Relaxed structures: CdTe

One point defect at a time was put into CdTe: Te vacancy; H interstitial. The perfect cell has 36 atoms. Its lattice was held, and the atoms relaxed.

A neutral Te vacancy in CdTe (P63mc), 36-atom cell, relaxed in PBE (Quantum ESPRESSO):
35
Lattice="0 8.1099 -7.6775 -7.0234 4.0549 7.6775 7.0234 4.0549 7.6775" pbc="T T T"
Cd -0.006 9.547 -3.875
Te -0.082 6.824 -2.876
Cd -0.016 6.936 0.024
Cd 2.344 10.725 0.047
Cd -6.191 10.732 0.084
Cd -3.332 10.748 0.073
Te -0.253 9.638 0.84
Te 4.953 9.624 0.847
Te 0.044 1.323 0.947
Te 2.351 5.536 0.929
Te -2.285 5.379 0.968
Cd 0.014 9.409 3.652
Cd 4.692 9.416 3.671
Cd 2.348 13.638 3.742
Cd 2.344 5.412 3.823
Cd -2.338 13.597 3.79
Cd -2.35 5.348 3.87
Cd -4.675 9.536 4.501
Te 2.348 10.813 4.645
Te 2.345 2.719 4.821
Te -4.68 6.746 4.831
Te -0.013 6.761 4.763
Te 4.699 6.764 4.766
Te -2.241 10.873 4.793
Te -2.369 2.684 4.886
Cd 2.347 10.192 7.381
Cd -0.051 6.689 7.65
Cd 4.735 6.705 7.654
Cd -2.301 10.974 7.689
Cd -4.675 6.837 7.763
Te -2.386 5.355 8.615
Te 2.346 5.386 8.57
Te -0.042 9.42 8.644
Cd 0.011 9.409 11.547
Te 0.025 6.737 12.541

A neutral H interstitial in CdTe (P63mc), 36-atom cell, relaxed in PBE (Quantum ESPRESSO):
{"group": "R3m", "cell": {"a": 14.047, "c": 23.033}, "sites": [["Cd", "3a", 0, 0, 0.2369], ["Cd", "3a", 0, 0, 0.5535], ["Cd", "3a", 0, 0, 0.8891], ["Cd", "9b", 0.2159, 0.4319, 0.7183], ["Cd", "9b", 0.2212, 0.1106, 0.7216], ["Cd", "9b", 0.2217, 0.4434, 0.0549], ["Cd", "18c", 0.002, 0.3345, 0.221], ["H", "3a", 0, 0, 0.1507], ["Te", "3a", 0, 0, 0.071], ["Te", "3a", 0, 0, 0.4288], ["Te", "3a", 0, 0, 0.7639], ["Te", "9b", 0.2193, 0.4386, 0.9306], ["Te", "9b", 0.2212, 0.1106, 0.5966], ["Te", "9b", 0.2213, 0.4425, 0.5942], ["Te", "18c", 0.0004, 0.3344, 0.0965]]}

A neutral H interstitial in CdTe (P63mc), 36-atom cell, relaxed in PBE+D3 (CP2K):
{"group": "R3m", "cell": {"a": 13.857, "c": 22.771}, "sites": [["Cd", "3a", 0, 0, 0.2375], ["Cd", "3a", 0, 0, 0.553], ["Cd", "3a", 0, 0, 0.8901], ["Cd", "9b", 0.2162, 0.4324, 0.7179], ["Cd", "9b", 0.221, 0.1105, 0.722], ["Cd", "9b", 0.2217, 0.4435, 0.0544], ["Cd", "18c", 0.0031, 0.3348, 0.2206], ["H", "3a", 0, 0, 0.1526], ["Te", "3a", 0, 0, 0.0709], ["Te", "3a", 0, 0, 0.4286], ["Te", "3a", 0, 0, 0.7648], ["Te", "9b", 0.2191, 0.4382, 0.9304], ["Te", "9b", 0.2206, 0.1103, 0.5972], ["Te", "9b", 0.2208, 0.4415, 0.5938], ["Te", "18c", 0.0003, 0.3327, 0.4298]]}
